Relaxed structures: Ba3Nb2O8

In Ba3Nb2O8, a fraction x of the Ba atoms was replaced by Pb. Every composition used one cell of 13 atoms with 3 of these sites, and the atoms and the lattice relaxed.

Ba3Nb2O8 (R-3m), relaxed in TM (VASP):
{"group": "R-3m", "cell": {"a": 5.993, "c": 21.454}, "sites": [["Ba", "3a", 0, 0, 0], ["Ba", "6c", 0, 0, 0.2], ["Nb", "6c", 0, 0, 0.4058], ["O", "6c", 0, 0, 0.3196], ["O", "18h", 0.003, 0.5015, 0.7685]]}

Ba2PbNb2O8 (R-3m), unstable to distortion according to a learned potential, relaxed in PBEsol (VASP):
{"group": "R-3m", "cell": {"a": 5.997, "c": 20.886}, "sites": [["Ba", "6c", 0, 0, 0.1968], ["Nb", "6c", 0, 0, 0.4021], ["O", "6c", 0, 0, 0.3151], ["O", "18h", 0.0039, 0.502, 0.765], ["Pb", "3a", 0, 0, 0]]}

Ba2PbNb2O8 (R-3m), unstable to distortion according to a learned potential, relaxed in r2SCAN (VASP):
{"group": "R-3m", "cell": {"a": 6.044, "c": 21.047}, "sites": [["Ba", "6c", 0, 0, 0.197], ["Nb", "6c", 0, 0, 0.4019], ["O", "6c", 0, 0, 0.3155], ["O", "18h", 0.0018, 0.5009, 0.7646], ["Pb", "3a", 0, 0, 0]]}

BaPb2Nb2O8 (R3m), relaxed in PBEsol (VASP):
{"group": "R3m", "cell": {"a": 5.994, "c": 20.81}, "sites": [["Ba", "3a", 0, 0, 0.8015], ["Nb", "3a", 0, 0, 0.407], ["Nb", "3a", 0, 0, 0.5961], ["O", "3a", 0, 0, 0.3196], ["O", "3a", 0, 0, 0.6823], ["O", "9b", 0.1668, 0.3336, 0.107], ["O", "9b", 0.1712, 0.3423, 0.5687], ["Pb", "3a", 0, 0, 0.1855], ["Pb", "3a", 0, 0, 0.981]]}

BaPb2Nb2O8 (R3m), relaxed in r2SCAN (VASP):
{"group": "R3m", "cell": {"a": 6.035, "c": 21.065}, "sites": [["Ba", "3a", 0, 0, 0.199], ["Nb", "3a", 0, 0, 0.4035], ["Nb", "3a", 0, 0, 0.5923], ["O", "3a", 0, 0, 0.3183], ["O", "3a", 0, 0, 0.6783], ["O", "9b", 0.0018, 0.5009, 0.2258], ["O", "9b", 0.007, 0.5035, 0.7643], ["Pb", "3a", 0, 0, 0.0211], ["Pb", "3a", 0, 0, 0.8169]]}

BaPb2Nb2O8 (R3m), relaxed in TM (VASP):
{"group": "R3m", "cell": {"a": 5.963, "c": 20.943}, "sites": [["Ba", "3a", 0, 0, 0.199], ["Nb", "3a", 0, 0, 0.4041], ["Nb", "3a", 0, 0, 0.594], ["O", "3a", 0, 0, 0.318], ["O", "3a", 0, 0, 0.6819], ["O", "9b", 0.0109, 0.5054, 0.7651], ["O", "9b", 0.1673, 0.3346, 0.5604], ["Pb", "3a", 0, 0, 0.016], ["Pb", "3a", 0, 0, 0.8106]]}

Pb3Nb2O8 (R-3m), unstable to distortion according to a learned potential, relaxed in TM (VASP):
{"group": "R-3m", "cell": {"a": 5.938, "c": 20.288}, "sites": [["Nb", "6c", 0, 0, 0.4038], ["O", "6c", 0, 0, 0.3141], ["O", "18h", 0.0093, 0.5047, 0.7674], ["Pb", "3a", 0, 0, 0], ["Pb", "6c", 0, 0, 0.1908]]}
